Relaxed structures: TiNb5Al2C4

One point defect at a time was put into TiNb5Al2C4: Al-on-C antisite (next to 6 Nb); Ti-on-Al antisite; Nb-on-Ti antisite. The perfect cell has 48 atoms. Its lattice was held, and the atoms relaxed.

TiNb5Al2C4 (P-3m1), relaxed in r2SCAN:
{"group": "P-3m1", "cell": {"a": 3.106, "c": 19.045}, "sites": [["Al", "2c", 0, 0, 0.2524], ["C", "2d", "1/3", "2/3", 0.0696], ["C", "2d", "1/3", "2/3", 0.4334], ["Nb", "1a", 0, 0, 0], ["Nb", "2d", "1/3", "2/3", 0.6299], ["Nb", "2d", "1/3", "2/3", 0.8654], ["Ti", "1b", 0, 0, 0.5]]}

TiNb5Al2C4 (P-3m1), relaxed in PBEsol:
{"group": "P-3m1", "cell": {"a": 3.089, "c": 18.909}, "sites": [["Al", "2c", 0, 0, 0.2526], ["C", "2d", "1/3", "2/3", 0.0697], ["C", "2d", "1/3", "2/3", 0.4336], ["Nb", "1a", 0, 0, 0], ["Nb", "2d", "1/3", "2/3", 0.6293], ["Nb", "2d", "1/3", "2/3", 0.8657], ["Ti", "1b", 0, 0, 0.5]]}

A neutral Al-on-C antisite (next to 6 Nb) in TiNb5Al2C4 (P-3m1), 48-atom cell, relaxed in r2SCAN:
{"group": "P3m1", "cell": {"a": 6.212, "c": 19.045}, "sites": [["Al", "1a", 0, 0, 0.2541], ["Al", "1a", 0, 0, 0.7415], ["Al", "1b", "1/3", "2/3", 0.9244], ["Al", "3d", 0.0024, 0.5012, 0.2539], ["Al", "3d", 0.5047, 0.0095, 0.7456], ["C", "1b", "1/3", "2/3", 0.5654], ["C", "1c", "2/3", "1/3", 0.0755], ["C", "1c", "2/3", "1/3", 0.433], ["C", "3d", 0.1654, 0.3308, 0.0728], ["C", "3d", 0.1666, 0.3332, 0.4331], ["C", "3d", 0.3324, 0.1662, 0.5654], ["C", "3d", 0.3335, 0.1668, 0.9308], ["Nb", "1a", 0, 0, 0.9999], ["Nb", "1b", "1/3", "2/3", 0.1367], ["Nb", "1b", "1/3", "2/3", 0.3704], ["Nb", "1c", "2/3", "1/3", 0.6271], ["Nb", "1c", "2/3", "1/3", 0.8681], ["Nb", "3d", 0.1515, 0.3029, 0.8574], ["Nb", "3d", 0.1671, 0.3342, 0.6284], ["Nb", "3d", 0.3304, 0.1652, 0.138], ["Nb", "3d", 0.3332, 0.1666, 0.3701], ["Nb", "3d", 0.5064, 0.0128, 0.007], ["Ti", "1a", 0, 0, 0.4993], ["Ti", "3d", 0.0002, 0.5001, 0.4991]]}

A neutral Al-on-C antisite (next to 6 Nb) in TiNb5Al2C4 (P-3m1), 48-atom cell, relaxed in PBEsol:
{"group": "P3m1", "cell": {"a": 6.178, "c": 18.909}, "sites": [["Al", "1a", 0, 0, 0.2544], ["Al", "1a", 0, 0, 0.741], ["Al", "1b", "1/3", "2/3", 0.9247], ["Al", "3d", 0.0027, 0.5013, 0.2541], ["Al", "3d", 0.5041, 0.0081, 0.7454], ["C", "1b", "1/3", "2/3", 0.565], ["C", "1c", "2/3", "1/3", 0.0761], ["C", "1c", "2/3", "1/3", 0.4332], ["C", "3d", 0.1653, 0.3306, 0.0728], ["C", "3d", 0.1665, 0.3331, 0.4333], ["C", "3d", 0.3326, 0.1663, 0.565], ["C", "3d", 0.3335, 0.1668, 0.9308], ["Nb", "1a", 0, 0, 0.0003], ["Nb", "1b", "1/3", "2/3", 0.1362], ["Nb", "1b", "1/3", "2/3", 0.3709], ["Nb", "1c", "2/3", "1/3", 0.6266], ["Nb", "1c", "2/3", "1/3", 0.8683], ["Nb", "3d", 0.1508, 0.3016, 0.8575], ["Nb", "3d", 0.1671, 0.3342, 0.6277], ["Nb", "3d", 0.3301, 0.1651, 0.1379], ["Nb", "3d", 0.3332, 0.1666, 0.3705], ["Nb", "3d", 0.5072, 0.0143, 0.0073], ["Ti", "1a", 0, 0, 0.4991], ["Ti", "3d", 0.0001, 0.5, 0.499]]}

A neutral Ti-on-Al antisite in TiNb5Al2C4 (P-3m1), 48-atom cell, relaxed in r2SCAN:
{"group": "P3m1", "cell": {"a": 6.212, "c": 19.045}, "sites": [["Al", "1a", 0, 0, 0.2523], ["Al", "3d", 0.0102, 0.5051, 0.7475], ["Al", "3d", 0.5001, 0.0002, 0.2523], ["C", "1b", "1/3", "2/3", 0.5647], ["C", "1b", "1/3", "2/3", 0.9321], ["C", "1c", "2/3", "1/3", 0.0707], ["C", "1c", "2/3", "1/3", 0.4325], ["C", "3d", 0.1666, 0.3332, 0.4325], ["C", "3d", 0.1667, 0.3334, 0.0707], ["C", "3d", 0.335, 0.1675, 0.9314], ["C", "3d", 0.3354, 0.1677, 0.5657], ["Nb", "1a", 0, 0, 0.0012], ["Nb", "1b", "1/3", "2/3", 0.1351], ["Nb", "1b", "1/3", "2/3", 0.3692], ["Nb", "1c", "2/3", "1/3", 0.6301], ["Nb", "1c", "2/3", "1/3", 0.8654], ["Nb", "3d", 0.1672, 0.3344, 0.6281], ["Nb", "3d", 0.1673, 0.3347, 0.8675], ["Nb", "3d", 0.3332, 0.1666, 0.3691], ["Nb", "3d", 0.3332, 0.1666, 0.1351], ["Nb", "3d", 0.5003, 0.0006, 0.0013], ["Ti", "1a", 0, 0, 0.4987], ["Ti", "1a", 0, 0, 0.7482], ["Ti", "3d", 0.5004, 0.0009, 0.4987]]}

A neutral Ti-on-Al antisite in TiNb5Al2C4 (P-3m1), 48-atom cell, relaxed in PBEsol:
{"group": "P3m1", "cell": {"a": 6.178, "c": 18.909}, "sites": [["Al", "1a", 0, 0, 0.2525], ["Al", "3d", 0.0082, 0.5041, 0.7473], ["Al", "3d", 0.5001, 0.0002, 0.2525], ["C", "1b", "1/3", "2/3", 0.5649], ["C", "1b", "1/3", "2/3", 0.9317], ["C", "1c", "2/3", "1/3", 0.0706], ["C", "1c", "2/3", "1/3", 0.4329], ["C", "3d", 0.1666, 0.3332, 0.4329], ["C", "3d", 0.1667, 0.3335, 0.0706], ["C", "3d", 0.3349, 0.1674, 0.9311], ["C", "3d", 0.3352, 0.1676, 0.5656], ["Nb", "1a", 0, 0, 0.001], ["Nb", "1b", "1/3", "2/3", 0.1347], ["Nb", "1b", "1/3", "2/3", 0.3699], ["Nb", "1c", "2/3", "1/3", 0.6294], ["Nb", "1c", "2/3", "1/3", 0.8658], ["Nb", "3d", 0.1671, 0.3341, 0.6279], ["Nb", "3d", 0.1672, 0.3344, 0.8674], ["Nb", "3d", 0.3332, 0.1666, 0.1348], ["Nb", "3d", 0.3332, 0.1666, 0.3699], ["Nb", "3d", 0.5003, 0.0006, 0.0011], ["Ti", "1a", 0, 0, 0.4989], ["Ti", "1a", 0, 0, 0.748], ["Ti", "3d", 0.5003, 0.0007, 0.4989]]}

A neutral Nb-on-Ti antisite in TiNb5Al2C4 (P-3m1), 48-atom cell, relaxed in r2SCAN:
{"group": "P-3m1", "cell": {"a": 6.212, "c": 19.045}, "sites": [["Al", "2c", 0, 0, 0.252], ["Al", "6i", 0.0002, 0.5001, 0.7482], ["C", "2d", "1/3", "2/3", 0.5667], ["C", "2d", "1/3", "2/3", 0.9305], ["C", "6i", 0.1667, 0.3333, 0.0695], ["C", "6i", 0.1682, 0.3365, 0.4325], ["Nb", "1a", 0, 0, 0], ["Nb", "1b", 0, 0, 0.5], ["Nb", "2d", "1/3", "2/3", 0.1344], ["Nb", "2d", "1/3", "2/3", 0.3692], ["Nb", "3e", 0, 0.5, 0], ["Nb", "6i", 0.1667, 0.3333, 0.8656], ["Nb", "6i", 0.1672, 0.3344, 0.6311], ["Ti", "3f", 0, 0.5, 0.5]]}

A neutral Nb-on-Ti antisite in TiNb5Al2C4 (P-3m1), 48-atom cell, relaxed in PBEsol:
{"group": "P-3m1", "cell": {"a": 6.178, "c": 18.909}, "sites": [["Al", "2c", 0, 0, 0.2522], ["Al", "6i", 0.0005, 0.5002, 0.748], ["C", "2d", "1/3", "2/3", 0.5664], ["C", "2d", "1/3", "2/3", 0.9304], ["C", "6i", 0.1667, 0.3334, 0.0696], ["C", "6i", 0.1684, 0.3368, 0.4327], ["Nb", "1a", 0, 0, 0], ["Nb", "1b", 0, 0, 0.5], ["Nb", "2d", "1/3", "2/3", 0.1342], ["Nb", "2d", "1/3", "2/3", 0.3697], ["Nb", "3e", 0, 0.5, 0], ["Nb", "6i", 0.1667, 0.3333, 0.8659], ["Nb", "6i", 0.1672, 0.3343, 0.6304], ["Ti", "3f", 0, 0.5, 0.5]]}
